Relaxed structures: MoSn3S6Se2

In MoSn3S6Se2, every Sn atom was replaced by Ti, V or Pb. Each began in the structure of MoSn3S6Se2, and the atoms and the lattice relaxed within its symmetry.

MoTi3S6Se2 (C2/m), relaxed in PBEsol (VASP):
{"group": "C2/m", "cell": {"a": 11.565, "b": 6.948, "c": 6.685, "beta": 123.89}, "sites": [["Mo", "2a", 0, 0, 0], ["S", "4i", 0.2488, 0.5, 0.2482], ["S", "8j", 0.0002, 0.2495, 0.2497], ["Se", "4i", 0.237, 0.5, 0.7136], ["Ti", "2c", 0, 0, 0.5], ["Ti", "4e", 0.25, 0.25, 0]]}

MoV3S6Se2 (C2/m), unstable to distortion according to a learned potential, relaxed in PBEsol (VASP):
{"group": "C2/m", "cell": {"a": 11.382, "b": 6.636, "c": 6.521, "beta": 124.85}, "sites": [["Mo", "2a", 0, 0, 0], ["S", "4i", 0.2485, 0.5, 0.2457], ["S", "8j", 0.0004, 0.2588, 0.7457], ["Se", "4i", 0.2319, 0.5, 0.7597], ["V", "2c", 0, 0, 0.5], ["V", "4f", 0.25, 0.25, 0.5]]}

MoPb3S6Se2 (C2/m), unstable to distortion according to a learned potential, relaxed in PBEsol (VASP):
{"group": "C2/m", "cell": {"a": 13.152, "b": 7.727, "c": 7.164, "beta": 122.69}, "sites": [["Mo", "2a", 0, 0, 0], ["Pb", "2c", 0, 0, 0.5], ["Pb", "4e", 0.25, 0.25, 0], ["S", "4i", 0.249, 0, 0.7202], ["S", "8j", 0.0044, 0.2284, 0.7831], ["Se", "4i", 0.2287, 0, 0.2738]]}

MoTi3S6Se2 (C2/m), held on the lattice of MoSn3S6Se2, relaxed in r2SCAN (VASP):
{"group": "C2/m", "cell": {"a": 12.768, "b": 7.537, "c": 7.314, "beta": 124.83}, "sites": [["Mo", "2a", 0, 0, 0], ["S", "4i", 0.2369, 0, 0.7656], ["S", "8j", 0.0125, 0.2225, 0.7658], ["Se", "4i", 0.248, 0, 0.2473], ["Ti", "2c", 0, 0, 0.5], ["Ti", "4e", 0.25, 0.25, 0]]}

MoTi3S6Se2 (C2/m), held on the lattice of MoSn3S6Se2, relaxed in PBEsol (VASP):
{"group": "C2/m", "cell": {"a": 12.644, "b": 7.47, "c": 7.231, "beta": 124.77}, "sites": [["Mo", "2a", 0, 0, 0], ["S", "4i", 0.2372, 0, 0.7649], ["S", "8j", 0.0121, 0.2238, 0.7651], ["Se", "4i", 0.2488, 0, 0.2505], ["Ti", "2c", 0, 0, 0.5], ["Ti", "4e", 0.25, 0.25, 0]]}
